Ca4VBi5O13 (Pm)

The starting structure is that of Ca4Bi6O13 (Pm), with the Bi on one of its sites replaced by V.

VASP relaxed the atoms and the lattice in PBE+U, with PBE PAW potentials (O, Ca_pv, V_pv, Bi), a 520 eV cutoff, Gaussian smearing of 0.05 eV, U = 3.25 eV on V d and 4×3×3 k-points along the computed cell's own vectors. r2SCAN was run once at that geometry, with no U, from the same starting spins. The spins are collinear and spin–orbit coupling is left out, so no moment has an orbital part. An atom's moment is the part within a sphere round it, so the atoms' moments needn't add up to the cell's. In a test, such moments on V to Ni lay typically 0.2 to 0.4 μB from measured ordered moments.

Computing times, on virtual CPUs of a shared Intel Xeon server
Method | k-points | Work | Runs | Total CPU time
PBE+U (VASP) | 4×3×3 | 1 cell of 23 atoms, relaxed | 13 | 7.5 h
r2SCAN (VASP) | 4×3×3 | 1 cell of 23 atoms, fixed geometry | 1 | 2.1 h
A total includes any relaxation, mostly from another method's geometry, and further runs for band edges, spin states, other properties or references, whose cells and meshes can differ.

The PBE+U formation energy is against the pure elements, each relaxed by the same method but with no U on V. It includes the fitted corrections of Wang et al. (2021) that the Materials Project uses: −0.687 eV for each O and −1.700 eV for each V. In a test on known compounds, such values lay typically 0.05 eV per atom from measured enthalpies, and over 0.18 in one case of ten. It doesn't show whether the crystal is stable against other compounds.

The crystal is monoclinic (Pm). Its 23-atom cell in POSCAR format:
Ca4VBi5O13
1.0
5.8214 0 -0.16
0 7.116 0
-3.1363 0 8.9836
O Ca V Bi
13 4 1 5
Direct
0.6551 0.4993 0.5677
0.0773 0.4993 0.4417
0.055 0.9993 0.439
0.6326 0.9993 0.5761
0.0837 0.742 0.709
0.359 0.2388 0.3157
0.0837 0.2567 0.709
0.359 0.7599 0.3157
0.6929 0.708 0.8309
0.7857 0.2708 0.1795
0.6929 0.2906 0.8309
0.7857 0.7278 0.1795
0.2802 0.4993 0.9641
0.3629 0.7405 0.5737
0.7798 0.2543 0.4318
0.3629 0.2582 0.5737
0.7798 0.7444 0.4318
0.9012 0.4993 0.7637
0.1109 0.9993 0.231
0.9242 0.9993 0.7809
0.1044 0.4993 0.2229
0.4848 0.7551 0.9722
0.4848 0.2435 0.9722

Spin moments in μB, in the same order of atoms:
PBE+U: −0.02 0.00 0.00 0.00 0.00 0.00 0.00 0.00 0.00 0.00 0.00 0.00 0.00 0.00 0.00 0.00 0.00 1.89 0.00 0.01 0.00 0.00 0.00
r2SCAN: −0.02 0.00 0.00 0.00 0.00 0.00 0.00 0.00 0.00 0.00 0.00 0.00 0.00 0.00 0.00 0.00 0.00 1.83 0.00 0.01 0.00 0.01 0.01

Net spin moment of the 23-atom cell: PBE+U gives 2.00 μB, r2SCAN gives 2.00 μB
Formation energy: PBE+U gives −2.306 eV/atom
Volume: PBE+U gives 16.02 Å³ per atom

In PBE+U the state given has parallel spins, and a gap at the computed k-points. Its spins started with sizes of 3 μB on V. The crystal was relaxed from a start with parallel spins. No other order was tried, so the true one is left open. While the symmetry was kept, the lowest of these states had partly filled d levels and no gap. So it was relaxed again with no symmetry, which lets the d orbitals fill otherwise. That lowered it by 25 meV per atom, and gave the structure and values here. The orders weren't compared again. Any distortions of under 0.02 Å were then averaged out.